Relaxed structures: BiSbTe3

In BiSbTe3, every Te atom was replaced by S or Se. Each began in the structure of BiSbTe3, and the atoms and the lattice relaxed within its symmetry.

BiSbTe3 (Immm), unstable to distortion according to a learned potential, relaxed in r2SCAN (VASP):
{"group": "Immm", "cell": {"a": 4.37, "b": 6.422, "c": 23.61}, "sites": [["Bi", "4j", 0, 0.5, 0.1019], ["Sb", "4j", 0, 0.5, 0.3049], ["Te", "2b", 0, 0.5, 0.5], ["Te", "2c", 0, 0, 0.5], ["Te", "4i", 0, 0, 0.108], ["Te", "4i", 0, 0, 0.304]]}

BiSbTe3 (Immm), unstable to distortion according to a learned potential, relaxed in PBEsol (SIESTA):
{"group": "Immm", "cell": {"a": 4.195, "b": 6.328, "c": 23.888}, "sites": [["Bi", "4j", 0, 0.5, 0.1019], ["Sb", "4j", 0, 0.5, 0.3031], ["Te", "2b", 0, 0.5, 0.5], ["Te", "2c", 0, 0, 0.5], ["Te", "4i", 0, 0, 0.1051], ["Te", "4i", 0, 0, 0.2998]]}

BiSbS3 (Immm), unstable to distortion according to a learned potential, relaxed in r2SCAN (VASP):
{"group": "Immm", "cell": {"a": 4.559, "b": 4.993, "c": 22.315}, "sites": [["Bi", "4j", 0, 0.5, 0.0846], ["S", "2b", 0, 0.5, 0.5], ["S", "2c", 0, 0, 0.5], ["S", "4i", 0, 0, 0.1434], ["S", "4i", 0, 0, 0.3407], ["Sb", "4j", 0, 0.5, 0.3014]]}

BiSbS3 (Immm), unstable to distortion according to a learned potential, relaxed in PBE (Quantum ESPRESSO):
{"group": "Immm", "cell": {"a": 4.582, "b": 5.026, "c": 22.336}, "sites": [["Bi", "4j", 0, 0.5, 0.0851], ["S", "2b", 0, 0.5, 0.5], ["S", "2c", 0, 0, 0.5], ["S", "4i", 0, 0, 0.1438], ["S", "4i", 0, 0, 0.3397], ["Sb", "4j", 0, 0.5, 0.2997]]}

BiSbS3 (Immm), unstable to distortion according to a learned potential, relaxed in PBEsol (SIESTA):
{"group": "Immm", "cell": {"a": 4.558, "b": 4.997, "c": 20.886}, "sites": [["Bi", "4j", 0, 0.5, 0.0877], ["S", "2b", 0, 0.5, 0.5], ["S", "2c", 0, 0, 0.5], ["S", "4i", 0, 0, 0.1488], ["S", "4i", 0, 0, 0.3308], ["Sb", "4j", 0, 0.5, 0.2866]]}

BiSbSe3 (Immm), unstable to distortion according to a learned potential, relaxed in PBE (Quantum ESPRESSO):
{"group": "Immm", "cell": {"a": 4.171, "b": 6.046, "c": 22.042}, "sites": [["Bi", "4j", 0, 0.5, 0.0995], ["Sb", "4j", 0, 0.5, 0.3092], ["Se", "2b", 0, 0.5, 0.5], ["Se", "2c", 0, 0, 0.5], ["Se", "4i", 0, 0, 0.1056], ["Se", "4i", 0, 0, 0.3077]]}

BiSbSe3 (Immm), unstable to distortion according to a learned potential, relaxed in PBEsol (SIESTA):
{"group": "Immm", "cell": {"a": 3.962, "b": 5.932, "c": 22.431}, "sites": [["Bi", "4j", 0, 0.5, 0.1001], ["Sb", "4j", 0, 0.5, 0.3061], ["Se", "2b", 0, 0.5, 0.5], ["Se", "2c", 0, 0, 0.5], ["Se", "4i", 0, 0, 0.1034], ["Se", "4i", 0, 0, 0.3013]]}
